Computed properties of Sr2SnO3F2 (P4/nmm)

This crystal was built from Sr2TiO3F2 (P4/nmm) by replacing Ti by Sn.

The geometry is from r2SCAN (our DFT code, 500 eV cutoff) under symmetry constraints. Single-point runs followed with the hybrid HSE06 (VASP). Values from PBEsol (our DFT code) follow a separate relaxation.

Computing times, on virtual CPUs of a shared AMD EPYC server
Method | k-points | One run
r2SCAN (our DFT code) | 6×6×2 | 53 s on 1 CPU
PBEsol (our DFT code) | 6×6×2 | 38 s on 1 CPU
HLE17 (VASP) | 6×6×2 | not given
r2SCAN (our DFT code, second run) | 6×6×2 | 36 s on 1 CPU
HISS (our DFT code) | 4×4×1 | 82 s on 1 CPU
HSE06 (VASP) | 4×4×1 | not given
One run is the wall time to compute the 16-atom cell from scratch, at fixed geometry with those k-points, plus any analysis of its bands, orbitals and charges, which differs between methods.

The crystal is tetragonal (P4/nmm). Its primitive cell in fractional coordinates:
a, b, c = 3.82, 3.82, 16.686 Å; α, β, γ = 90°, 90°, 90°
O 0.5 0 0.8517
O 0 0.5 0.1483
O 0 0 0.307
O 0.5 0.5 0.693
O 0.5 0.5 0.307
O 0 0 0.693
F 0 0 0
F 0.5 0.5 0
F 0.5 0 0.5529
F 0 0.5 0.4471
Sn 0.5 0 0.7352
Sn 0 0.5 0.2648
Sr 0.5 0 0.0899
Sr 0 0.5 0.9101
Sr 0.5 0 0.4032
Sr 0 0.5 0.5968

Sn has 5 O at 1.94 to 2.04 Å.

Band gap (eV): r2SCAN gives 2.43, HSE06 gives 3.50, PBEsol gives 1.76
Formation energy (eV/atom): r2SCAN gives −3.019, PBEsol gives −2.818
Volume per atom (Å³): r2SCAN gives 15.22, PBEsol gives 15.07
Bulk modulus (GPa): PBEsol gives 87
Harmonic-mean electron mass (m_e): r2SCAN gives 0.404, PBEsol gives 0.379
Harmonic-mean hole mass (m_e): r2SCAN gives 1.42, PBEsol gives 1.41

In r2SCAN the gap is indirect; the valence edge is mainly O p. The hybrid HISS in our DFT code disagrees on the band gap, giving 4.49 eV.

At 0 K, r2SCAN finds no imaginary vibration at the zone centre.